Relaxed structures: Au3In

A uniaxial stress strained Au3In along [001]. Positive strain is tensile. The atoms and the rest of the lattice relaxed, so that the only stress is the imposed one.

Au3In (Pmmn), relaxed in r2SCAN+D3(BJ)-ATM (our DFT code):
{"group": "Pmmn", "origin": 2, "cell": {"a": 4.684, "b": 5.994, "c": 5.19}, "sites": [["Au", "2a", 0.25, 0.25, 0.1624], ["Au", "4e", 0.25, 0.0016, 0.6658], ["In", "2b", 0.25, 0.75, 0.1702]]}

Au3In (Pmmn), relaxed in TM (VASP):
{"group": "Pmmn", "origin": 2, "cell": {"a": 4.711, "b": 5.911, "c": 5.152}, "sites": [["Au", "2a", 0.25, 0.25, 0.1651], ["Au", "4e", 0.25, 0.0016, 0.6653], ["In", "2b", 0.25, 0.75, 0.1668]]}

Au3In (Pmmn), relaxed in optB88-vdW (CP2K):
{"group": "Pmmn", "origin": 2, "cell": {"a": 4.741, "b": 6.086, "c": 5.281}, "sites": [["Au", "2a", 0.25, 0.25, 0.1686], ["Au", "4e", 0.25, 0.0021, 0.6653], ["In", "2b", 0.25, 0.75, 0.1664]]}

Au3In (Pmmn), -1% uniaxial strain along [001], relaxed in r2SCAN (our DFT code) (doubtful: two programs disagree under PBEsol):
{"group": "Pmmn", "origin": 2, "cell": {"a": 4.707, "b": 6.05, "c": 5.159}, "sites": [["Au", "2a", 0.25, 0.25, 0.1619], ["Au", "4e", 0.25, 0.0013, 0.666], ["In", "2b", 0.25, 0.75, 0.1717]]}

Au3In (Pmmn), -1% uniaxial strain along [001], relaxed in PBEsol (our DFT code) (doubtful: two programs disagree under PBEsol):
{"group": "Pmmn", "origin": 2, "cell": {"a": 4.692, "b": 5.965, "c": 5.109}, "sites": [["Au", "2a", 0.25, 0.25, 0.1653], ["Au", "4e", 0.25, 0.0017, 0.6662], ["In", "2b", 0.25, 0.75, 0.1695]]}

Au3In (Pmmn), -2% uniaxial strain along [001], relaxed in r2SCAN (our DFT code) (doubtful: two programs disagree under PBEsol):
{"group": "Pmmn", "origin": 2, "cell": {"a": 4.713, "b": 6.1, "c": 5.107}, "sites": [["Au", "2a", 0.25, 0.25, 0.1619], ["Au", "4e", 0.25, 0.0009, 0.6666], ["In", "2b", 0.25, 0.75, 0.1731]]}

Au3In (Pmmn), -2% uniaxial strain along [001], relaxed in PBEsol (our DFT code) (doubtful: two programs disagree under PBEsol):
{"group": "Pmmn", "origin": 2, "cell": {"a": 4.709, "b": 5.994, "c": 5.058}, "sites": [["Au", "2a", 0.25, 0.25, 0.1658], ["Au", "4e", 0.25, 0.0014, 0.6671], ["In", "2b", 0.25, 0.75, 0.1709]]}

Au3In (Pmmn), -3% uniaxial strain along [001], relaxed in r2SCAN (our DFT code) (doubtful: two programs disagree under PBEsol):
{"group": "Pmmn", "origin": 2, "cell": {"a": 4.72, "b": 6.152, "c": 5.055}, "sites": [["Au", "2a", 0.25, 0.25, 0.1621], ["Au", "4e", 0.25, 0.0005, 0.6673], ["In", "2b", 0.25, 0.75, 0.1745]]}

Au3In (Pmmn), -3% uniaxial strain along [001], relaxed in PBEsol (our DFT code) (doubtful: two programs disagree under PBEsol):
{"group": "Pmmn", "origin": 2, "cell": {"a": 4.72, "b": 6.039, "c": 5.006}, "sites": [["Au", "2a", 0.25, 0.25, 0.1667], ["Au", "4e", 0.25, 0.0012, 0.6681], ["In", "2b", 0.25, 0.75, 0.1724]]}

Au3In (Pmmn), -3% uniaxial strain along [001], relaxed in r2SCAN+D3(BJ)-ATM (our DFT code):
{"group": "Pmmn", "origin": 2, "cell": {"a": 4.714, "b": 6.117, "c": 5.035}, "sites": [["Au", "2a", 0.25, 0.25, 0.1628], ["Au", "4e", 0.25, 0.0006, 0.6677], ["In", "2b", 0.25, 0.75, 0.1741]]}

Au3In (Pmmn), -3% uniaxial strain along [001], relaxed in TM (VASP):
{"group": "Pmmn", "origin": 2, "cell": {"a": 4.768, "b": 5.992, "c": 4.999}, "sites": [["Au", "2a", 0.25, 0.25, 0.1679], ["Au", "4e", 0.25, 0.001, 0.6695], ["In", "2b", 0.25, 0.75, 0.1734]]}

Au3In (Pmmn), -3% uniaxial strain along [001], relaxed in HSE06 (our DFT code):
{"group": "Pmmn", "origin": 2, "cell": {"a": 4.779, "b": 6.113, "c": 5.023}, "sites": [["Au", "2a", 0.25, 0.25, 0.1662], ["Au", "4e", 0.25, 0.001, 0.6695], ["In", "2b", 0.25, 0.75, 0.1758]]}

Au3In (Pmmn), -3% uniaxial strain along [001], relaxed in optB88-vdW (CP2K):
{"group": "Pmmn", "origin": 2, "cell": {"a": 4.776, "b": 6.202, "c": 5.123}, "sites": [["Au", "2a", 0.25, 0.25, 0.1666], ["Au", "4e", 0.25, 0.0012, 0.6668], ["In", "2b", 0.25, 0.75, 0.1716]]}

Au3In (Pmmn), -3% uniaxial strain along [001], other dimensions held, relaxed in r2SCAN (our DFT code) (doubtful: the k-mesh, or the interpolation on it, may be too coarse):
{"group": "Pmmn", "origin": 2, "cell": {"a": 4.693, "b": 6.021, "c": 5.055}, "sites": [["Au", "2a", 0.25, 0.25, 0.163], ["Au", "4e", 0.25, 0.001, 0.6674], ["In", "2b", 0.25, 0.75, 0.1728]]}

Au3In (Pmmn), -3% uniaxial strain along [001], other dimensions held, relaxed in PBEsol (our DFT code):
{"group": "Pmmn", "origin": 2, "cell": {"a": 4.676, "b": 5.938, "c": 5.006}, "sites": [["Au", "2a", 0.25, 0.25, 0.1661], ["Au", "4e", 0.25, 0.0012, 0.6678], ["In", "2b", 0.25, 0.75, 0.1713]]}
